Relaxed structures: ScSbSeTe2

Sheets with different numbers of (001) layers were taken from layered ScSbSeTe2, stacked as in the bulk. Indices refer to the conventional cell of the ordered crystal (Cm). Each sheet stands free in vacuum, and its atoms and in-plane lattice relaxed.

A sheet of ScSbSeTe2 (Cm), 1 layer, relaxed in PBE+D3(BJ) (VASP):
10
Lattice="3.8995 0 0 -1.9497 6.8972 0 0 0 19.8236" pbc="T T F"
Se 1.95 1.132 6.452
Te 1.95 4.086 6.556
Sb 1.95 6.559 7.941
Sc 0 2.57 8.142
Te 0 5.189 9.766
Se 1.95 1.997 10.112
Sc 0 0.189 11.208
Sb 1.95 4.059 12.191
Te 0 2.271 13.346
Te 0 6.436 13.352

A sheet of ScSbSeTe2 (Cm), 2 layers, relaxed in PBE+D3(BJ) (VASP):
20
Lattice="3.899 0 0 -1.9495 6.9069 0 0 0 29.6803" pbc="T T F"
Se 1.949 1.125 6.437
Te 1.949 4.086 6.54
Sb 1.949 6.561 7.923
Sc 0 2.567 8.127
Te 0 5.189 9.75
Se 1.949 1.998 10.091
Sc 0 0.196 11.182
Sb 1.949 4.081 12.183
Te 0 2.288 13.31
Te 0 6.429 13.314
Se 1.949 1.684 16.367
Te 1.949 4.634 16.421
Sb 0 0.202 17.816
Sc 0 3.128 18.029
Te 0 5.733 19.639
Se 1.949 2.539 19.987
Sc 0 0.732 21.077
Sb 1.949 4.6 22.067
Te 1.949 0.076 23.218
Te 0 2.81 23.222
